Hf4Te3SH4Br4 (R3m)

This crystal was modelled from HfSHBr (R3m) by replacing 75% of the S by Te in an ordered pattern.

Method
VASP relaxed the cell in HSE06+D3, with PBE PAW potentials (H, S, Br, Te_GW, Hf_pv), a 520 eV cutoff, Gaussian smearing of 0.02 eV, 25% exact exchange screened at 0.2 1/Å, and energies, forces and stresses corrected to twice the k-points along each axis by r2SCAN's change. A copy was also relaxed with r2SCAN+D3(BJ) (VASP) and the machine-learned potential PET-OMat-S+D3(BJ).

Computing times, on virtual CPUs of a shared Intel Xeon server
Method | k-points | One run
HSE06+D3 (VASP) | 2×2×2 | 7.8 min on 6 CPUs
r2SCAN+D3(BJ) (VASP) | 5×5×5 | 3.5 min on 4 CPUs
r2SCAN+rVV10 (VASP) | 5×5×5 | 7.8 min on 2 CPUs
DD-RSH-CAM (VASP) | 3×3×3 | 11 min on 16 CPUs
PET-OMat-S+D3(BJ) | n/a | under 1 s on 1 CPU
One run is the wall time to compute the 16-atom cell from scratch, at fixed geometry with those k-points, plus any analysis of its bands, orbitals and charges, which differs between methods. One run of DD-RSH-CAM (VASP) leaves out the run for its permittivity. Semilocal runs correct the energies, forces and stresses of HSE06+D3 (VASP) for a coarse k-mesh, and a single run's time leaves them out.

Spin-orbit coupling is left out of the properties listed below, though the crystal holds Te. The formation energy's elemental references include the Br2 molecule and the S8 molecule. HSE06+D3 (VASP): In tests on layered crystals, this functional mostly had a layer's own lattice within 1%, but put the layers 2 to 3% too far apart. The HSE06+D3 k-mesh is coarse, which can put its gap about 0.05 eV off.

Structure
{"space_group": "R3m (No. 160, hexagonal axes)", "abc_angstrom": [7.178, 7.178, 21.727], "angles": [90, 90, 120], "sites": [["H", "9b", 0.1687, 0.3373, 0.1755], ["H", "3a", 0, 0, 0.8389], ["S", "3a", 0, 0, 0.1025], ["Te", "9b", 0.0006, 0.5003, 0.0829], ["Br", "9b", 0.5016, 0.0032, 0.2583], ["Br", "3a", 0, 0, 0.2604], ["Hf", "9b", 0.3279, 0.1639, 0.1719], ["Hf", "3a", 0, 0, 0.5062]]}

Stability
At 0 K, PET-OMat-S+D3(BJ) finds no imaginary vibration at the zone centre.

Properties
Method | Band gap (eV) | Formation energy (eV/atom) | Volume per atom (Å³) | Bulk modulus (GPa)
HSE06+D3 | 2.22 | n/a | 20.20 | n/a
r2SCAN+D3(BJ) | 1.81 | −1.210 | 20.14 | n/a
PET-OMat-S+D3(BJ) | n/a | −1.138 | 19.53 | 44

In HSE06+D3 the gap is indirect.